Relaxed structures: KNaAu2S2

In KNaAu2S2, a fraction x of the Na atoms was replaced by Li. Every composition used one cell of 12 atoms with 2 of these sites, and the atoms and the lattice relaxed.

KNaAu2S2 (Amm2), relaxed in PBE:
{"group": "Amm2", "cell": {"a": 6.978, "b": 6.033, "c": 7.937}, "sites": [["Au", "4c", 0.2502, 0, 0.0111], ["K", "2a", 0, 0, 0.621], ["Na", "2b", 0.5, 0, 0.3332], ["S", "2a", 0, 0, 0.2058], ["S", "2b", 0.5, 0, 0.8177]]}
